Relaxed structures: MgSiO3

A uniaxial stress strained MgSiO3 along [0001]. Positive strain is tensile. Indices refer to the conventional cell of the ordered crystal (R-3). The atoms and the rest of the lattice relaxed, so that the only stress is the imposed one.

MgSiO3 (R-3), -2% uniaxial strain along [0001], relaxed in PBEsol:
{"group": "R-3", "cell": {"a": 4.76, "c": 13.319}, "sites": [["Mg", "6c", 0, 0, 0.3607], ["O", "18f", 0.012, 0.6302, 0.4254], ["Si", "6c", 0, 0, 0.1572]]}

MgSiO3 (R-3), -1% uniaxial strain along [0001], relaxed in PBEsol:
{"group": "R-3", "cell": {"a": 4.753, "c": 13.454}, "sites": [["Mg", "6c", 0, 0, 0.3604], ["O", "18f", 0.0118, 0.3817, 0.4258], ["Si", "6c", 0, 0, 0.1576]]}

MgSiO3 (R-3), +1% uniaxial strain along [0001], relaxed in PBEsol:
{"group": "R-3", "cell": {"a": 4.74, "c": 13.726}, "sites": [["Mg", "6c", 0, 0, 0.3602], ["O", "18f", 0.0115, 0.6301, 0.4266], ["Si", "6c", 0, 0, 0.1583]]}

MgSiO3 (R-3), +2% uniaxial strain along [0001], relaxed in PBEsol:
{"group": "R-3", "cell": {"a": 4.735, "c": 13.862}, "sites": [["Mg", "6c", 0, 0, 0.3602], ["O", "18f", 0.0113, 0.6301, 0.427], ["Si", "6c", 0, 0, 0.1587]]}

MgSiO3 (R-3), +2% uniaxial strain along [0001], other dimensions held, relaxed in PBEsol:
{"group": "R-3", "cell": {"a": 4.746, "c": 13.862}, "sites": [["Mg", "6c", 0, 0, 0.3604], ["O", "18f", 0.0113, 0.6299, 0.4271], ["Si", "6c", 0, 0, 0.1587]]}
